Relaxed structures: Ag3Cu9Sn4

A uniaxial stress strained Ag3Cu9Sn4 along [001]. Positive strain is tensile. Indices refer to the conventional cell of the ordered crystal (Pm). The atoms and the rest of the lattice relaxed, so that the only stress is the imposed one.

Ag3Cu9Sn4 (Pm), relaxed in RPBE (SIESTA):
{"group": "Pm", "cell": {"a": 5.849, "b": 4.535, "c": 10.01, "beta": 90.95}, "sites": [["Ag", "1a", 0.509, 0, 0.6388], ["Ag", "1a", 0.75, 0, 0.9168], ["Ag", "1b", 0.7459, 0.5, 0.0905], ["Cu", "1a", 0.2358, 0, 0.418], ["Cu", "1a", 0.2458, 0, 0.9305], ["Cu", "1a", 0.4909, 0, 0.165], ["Cu", "1a", 0.7632, 0, 0.4106], ["Cu", "1b", 0.0062, 0.5, 0.8415], ["Cu", "1b", 0.2359, 0.5, 0.5743], ["Cu", "1b", 0.2511, 0.5, 0.0772], ["Cu", "1b", 0.7695, 0.5, 0.5745], ["Cu", "1b", 0.9982, 0.5, 0.3512], ["Sn", "1a", 0.0093, 0, 0.6658], ["Sn", "1a", 0.0171, 0, 0.1757], ["Sn", "1b", 0.4795, 0.5, 0.8277], ["Sn", "1b", 0.4926, 0.5, 0.3419]]}

Ag3Cu9Sn4 (Pm), +1.5% uniaxial strain along [001], relaxed in PBE (VASP):
{"group": "Pm", "cell": {"a": 5.746, "b": 4.425, "c": 10.052, "beta": 91.21}, "sites": [["Ag", "1a", 0.511, 0, 0.6377], ["Ag", "1a", 0.7485, 0, 0.9161], ["Ag", "1b", 0.7451, 0.5, 0.0901], ["Cu", "1a", 0.2343, 0, 0.4188], ["Cu", "1a", 0.2431, 0, 0.9342], ["Cu", "1a", 0.4902, 0, 0.1658], ["Cu", "1a", 0.765, 0, 0.4115], ["Cu", "1b", 0.0055, 0.5, 0.8424], ["Cu", "1b", 0.2368, 0.5, 0.572], ["Cu", "1b", 0.2519, 0.5, 0.0763], ["Cu", "1b", 0.7726, 0.5, 0.5711], ["Cu", "1b", 0.9983, 0.5, 0.3506], ["Sn", "1a", 0.0103, 0, 0.6679], ["Sn", "1a", 0.0173, 0, 0.1778], ["Sn", "1b", 0.4762, 0.5, 0.8267], ["Sn", "1b", 0.4938, 0.5, 0.3409]]}

Ag3Cu9Sn4 (Pm), +1.5% uniaxial strain along [001], relaxed in RPBE (SIESTA):
{"group": "Pm", "cell": {"a": 5.818, "b": 4.514, "c": 10.159, "beta": 91.11}, "sites": [["Ag", "1a", 0.5096, 0, 0.6377], ["Ag", "1a", 0.7492, 0, 0.9174], ["Ag", "1b", 0.7468, 0.5, 0.0897], ["Cu", "1a", 0.2343, 0, 0.4191], ["Cu", "1a", 0.2445, 0, 0.9321], ["Cu", "1a", 0.4921, 0, 0.1638], ["Cu", "1a", 0.7627, 0, 0.4117], ["Cu", "1b", 0.005, 0.5, 0.8431], ["Cu", "1b", 0.2377, 0.5, 0.5729], ["Cu", "1b", 0.2522, 0.5, 0.0762], ["Cu", "1b", 0.7698, 0.5, 0.5726], ["Cu", "1b", 0.9973, 0.5, 0.3524], ["Sn", "1a", 0.0098, 0, 0.6676], ["Sn", "1a", 0.0172, 0, 0.1777], ["Sn", "1b", 0.4791, 0.5, 0.826], ["Sn", "1b", 0.4925, 0.5, 0.3401]]}

Ag3Cu9Sn4 (Pm), +3% uniaxial strain along [001], relaxed in PBE (VASP):
{"group": "Pm", "cell": {"a": 5.723, "b": 4.398, "c": 10.2, "beta": 91.46}, "sites": [["Ag", "1a", 0.5122, 0, 0.636], ["Ag", "1a", 0.7478, 0, 0.9164], ["Ag", "1b", 0.7449, 0.5, 0.0896], ["Cu", "1a", 0.2332, 0, 0.4196], ["Cu", "1a", 0.2423, 0, 0.9358], ["Cu", "1a", 0.4906, 0, 0.164], ["Cu", "1a", 0.7646, 0, 0.4119], ["Cu", "1b", 0.0056, 0.5, 0.8459], ["Cu", "1b", 0.2379, 0.5, 0.5706], ["Cu", "1b", 0.2526, 0.5, 0.0759], ["Cu", "1b", 0.7734, 0.5, 0.5687], ["Cu", "1b", 0.9977, 0.5, 0.3518], ["Sn", "1a", 0.0112, 0, 0.6701], ["Sn", "1a", 0.0174, 0, 0.1797], ["Sn", "1b", 0.4754, 0.5, 0.8249], ["Sn", "1b", 0.4931, 0.5, 0.3391]]}

Ag3Cu9Sn4 (Pm), +3% uniaxial strain along [001], relaxed in RPBE (SIESTA):
{"group": "Pm", "cell": {"a": 5.795, "b": 4.488, "c": 10.309, "beta": 91.25}, "sites": [["Ag", "1a", 0.5105, 0, 0.6362], ["Ag", "1a", 0.748, 0, 0.918], ["Ag", "1b", 0.7468, 0.5, 0.0891], ["Cu", "1a", 0.2335, 0, 0.4199], ["Cu", "1a", 0.2431, 0, 0.9335], ["Cu", "1a", 0.4921, 0, 0.1623], ["Cu", "1a", 0.7635, 0, 0.4129], ["Cu", "1b", 0.0048, 0.5, 0.8459], ["Cu", "1b", 0.2385, 0.5, 0.5713], ["Cu", "1b", 0.2534, 0.5, 0.0755], ["Cu", "1b", 0.7702, 0.5, 0.5701], ["Cu", "1b", 0.997, 0.5, 0.3534], ["Sn", "1a", 0.0105, 0, 0.6699], ["Sn", "1a", 0.0171, 0, 0.1797], ["Sn", "1b", 0.4784, 0.5, 0.8239], ["Sn", "1b", 0.4925, 0.5, 0.3384]]}

Ag3Cu9Sn4 (Pm), +4.5% uniaxial strain along [001], relaxed in PBE (VASP):
{"group": "Pm", "cell": {"a": 5.707, "b": 4.367, "c": 10.349, "beta": 91.63}, "sites": [["Ag", "1a", 0.513, 0, 0.6339], ["Ag", "1a", 0.7463, 0, 0.9167], ["Ag", "1b", 0.7455, 0.5, 0.0888], ["Cu", "1a", 0.232, 0, 0.4204], ["Cu", "1a", 0.241, 0, 0.9371], ["Cu", "1a", 0.4905, 0, 0.162], ["Cu", "1a", 0.7644, 0, 0.4126], ["Cu", "1b", 0.0065, 0.5, 0.8502], ["Cu", "1b", 0.2386, 0.5, 0.5692], ["Cu", "1b", 0.254, 0.5, 0.0763], ["Cu", "1b", 0.774, 0.5, 0.5658], ["Cu", "1b", 0.9977, 0.5, 0.3532], ["Sn", "1a", 0.0118, 0, 0.6726], ["Sn", "1a", 0.0178, 0, 0.1819], ["Sn", "1b", 0.4741, 0.5, 0.8223], ["Sn", "1b", 0.4926, 0.5, 0.337]]}

Ag3Cu9Sn4 (Pm), +4.5% uniaxial strain along [001], relaxed in RPBE (SIESTA):
{"group": "Pm", "cell": {"a": 5.773, "b": 4.46, "c": 10.459, "beta": 91.4}, "sites": [["Ag", "1a", 0.5111, 0, 0.6344], ["Ag", "1a", 0.7471, 0, 0.9187], ["Ag", "1b", 0.7473, 0.5, 0.0885], ["Cu", "1a", 0.2321, 0, 0.421], ["Cu", "1a", 0.2426, 0, 0.9349], ["Cu", "1a", 0.4927, 0, 0.1605], ["Cu", "1a", 0.7634, 0, 0.4138], ["Cu", "1b", 0.0055, 0.5, 0.849], ["Cu", "1b", 0.2384, 0.5, 0.5696], ["Cu", "1b", 0.2546, 0.5, 0.0754], ["Cu", "1b", 0.7702, 0.5, 0.5677], ["Cu", "1b", 0.9967, 0.5, 0.3543], ["Sn", "1a", 0.0109, 0, 0.6722], ["Sn", "1a", 0.0175, 0, 0.1819], ["Sn", "1b", 0.4782, 0.5, 0.8215], ["Sn", "1b", 0.4919, 0.5, 0.3365]]}

Ag3Cu9Sn4 (Pm), +4.5% uniaxial strain along [001], other dimensions held, relaxed in PBE (VASP):
{"group": "Pm", "cell": {"a": 5.771, "b": 4.449, "c": 10.349, "beta": 91.11}, "sites": [["Ag", "1a", 0.511, 0, 0.6336], ["Ag", "1a", 0.7469, 0, 0.9168], ["Ag", "1b", 0.7456, 0.5, 0.0892], ["Cu", "1a", 0.2319, 0, 0.4195], ["Cu", "1a", 0.2422, 0, 0.9371], ["Cu", "1a", 0.4895, 0, 0.1623], ["Cu", "1a", 0.7664, 0, 0.4122], ["Cu", "1b", 0.0084, 0.5, 0.8501], ["Cu", "1b", 0.2357, 0.5, 0.57], ["Cu", "1b", 0.2536, 0.5, 0.076], ["Cu", "1b", 0.7732, 0.5, 0.5663], ["Cu", "1b", 0.999, 0.5, 0.3531], ["Sn", "1a", 0.0098, 0, 0.6709], ["Sn", "1a", 0.0171, 0, 0.1806], ["Sn", "1b", 0.4761, 0.5, 0.8238], ["Sn", "1b", 0.4936, 0.5, 0.3385]]}

Ag3Cu9Sn4 (Pm), +4.5% uniaxial strain along [001], other dimensions held, relaxed in RPBE (SIESTA):
{"group": "Pm", "cell": {"a": 5.847, "b": 4.537, "c": 10.459, "beta": 90.97}, "sites": [["Ag", "1a", 0.5104, 0, 0.634], ["Ag", "1a", 0.7465, 0, 0.918], ["Ag", "1b", 0.7475, 0.5, 0.0885], ["Cu", "1a", 0.2327, 0, 0.4201], ["Cu", "1a", 0.2421, 0, 0.9351], ["Cu", "1a", 0.491, 0, 0.1607], ["Cu", "1a", 0.7649, 0, 0.4133], ["Cu", "1b", 0.0068, 0.5, 0.8487], ["Cu", "1b", 0.2374, 0.5, 0.5705], ["Cu", "1b", 0.254, 0.5, 0.0757], ["Cu", "1b", 0.7706, 0.5, 0.5687], ["Cu", "1b", 0.998, 0.5, 0.3544], ["Sn", "1a", 0.0101, 0, 0.6709], ["Sn", "1a", 0.0163, 0, 0.1808], ["Sn", "1b", 0.4788, 0.5, 0.8228], ["Sn", "1b", 0.493, 0.5, 0.3378]]}
